Computed properties of Sc4PSeS2 (P2/m)

The starting structure is a calculated one from the Alexandria database (agm004820746).

VASP relaxed the cell in r2SCAN, with PBE PAW potentials (P, S, Sc_sv, Se), a 450 eV cutoff, Gaussian smearing of 0.1 eV. A copy was also relaxed with PBEsol (VASP) and the machine-learned potential PET-OMat-S.

Computing times, on virtual CPUs of a shared AMD EPYC server
Method | k-points | One run
r2SCAN (VASP) | 6×10×6 | not given
r2SCAN (GPAW) | 6×10×6 | 9.9 min on 8 CPUs
PBEsol (VASP) | 6×10×6 | not given
MS1 (VASP) | 6×10×6 | not given
PET-OMat-S | n/a | under 1 s on 1 CPU
One run is the wall time to compute the 8-atom cell from scratch, at fixed geometry with those k-points, plus any analysis of its bands, orbitals and charges, which differs between methods.

The formation energy's elemental references include orthorhombic P and the S8 molecule. The density of states is a broadened average over interpolated bands, and can be 20% or more from the value at the Fermi level itself.

Property | Method and value
Formation energy (eV/atom) | r2SCAN gives −1.980, PBEsol gives −1.842, PET-OMat-S gives −1.751
Volume per atom (Å³) | r2SCAN gives 18.73, PBEsol gives 18.03, PET-OMat-S gives 18.77
Bulk modulus (GPa) | PET-OMat-S gives 91
Density of states at E_F (states/eV per atom) | r2SCAN gives 0.43, PBEsol gives 0.42

It has no band gap in r2SCAN, and the states at the Fermi level are mainly Sc d.

At 0 K, PET-OMat-S finds no imaginary vibration in a supercell of 64 atoms.

The crystal is monoclinic (P2/m). Its primitive cell in POSCAR format:
Sc4PSeS2
1.0
0 -2.1404 6.1135
3.7416 0 0
0 6.5526 -0.0014
P S Sc Se
1 2 4 1
Direct
0 0 0
0.5 0.5 0
0.5 0 0.5
0.2594 0 0.7717
0.7406 0 0.2283
0.2469 0.5 0.2337
0.7531 0.5 0.7663
0 0.5 0.5